Relaxed structures: AlN

In AlN, a fraction x of the Al atoms was replaced by Sc. Every composition used one cell of 12 atoms with 6 of these sites, and the atoms and the lattice relaxed.

ScAl5N6 (P31m), relaxed in LDA (CP2K):
{"group": "P31m", "cell": {"a": 5.469, "c": 4.947}, "sites": [["Al", "2b", "1/3", "2/3", 0.4982], ["Al", "3c", 0, 0.658, 0.999], ["N", "1a", 0, 0, 0.9146], ["N", "2b", "1/3", "2/3", 0.8788], ["N", "3c", 0, 0.6379, 0.3775], ["Sc", "1a", 0, 0, 0.4819]]}

ScAlN2 (Cm), relaxed in PBE (VASP):
{"group": "Cm", "cell": {"a": 5.864, "b": 10.111, "c": 4.992, "beta": 90.04}, "sites": [["Al", "2a", 0.3406, 0, 0.5045], ["Al", "4b", 0.4978, 0.1627, 0.0046], ["N", "2a", 0.0224, 0, 0.5888], ["N", "2a", 0.3636, 0, 0.1237], ["N", "4b", 0.3214, 0.3207, 0.0888], ["N", "4b", 0.4859, 0.154, 0.6255], ["Sc", "2a", 0.0111, 0, 0.022], ["Sc", "4b", 0.326, 0.3291, 0.5217]]}

ScAlN2 (Cm), relaxed in LDA (CP2K) (doubtful: it relaxed to a cell whose proportions differ from the given one's by over 8%):
{"group": "Cm", "cell": {"a": 5.923, "b": 10.233, "c": 4.501, "beta": 90.04}, "sites": [["Al", "2a", 0.4942, 0.5, 0.477], ["Al", "4b", 0.3354, 0.3371, 0.9746], ["N", "2a", 0.3129, 0, 0.4342], ["N", "2a", 0.473, 0.5, 0.9022], ["N", "4b", 0.0103, 0.322, 0.9314], ["N", "4b", 0.3466, 0.3452, 0.4022], ["Sc", "2a", 0.3212, 0, 0.9488], ["Sc", "4b", 0.007, 0.329, 0.4507]]}

Sc5AlN6 (P31m), relaxed in LDA (CP2K):
{"group": "P31m", "cell": {"a": 6.226, "c": 4.403}, "sites": [["Al", "1a", 0, 0, 0.0434], ["N", "1a", 0, 0, 0.5777], ["N", "2b", "1/3", "2/3", 0.5617], ["N", "3c", 0, 0.3134, 0.0625], ["Sc", "2b", "1/3", "2/3", 0.0582], ["Sc", "3c", 0, 0.3248, 0.5572]]}
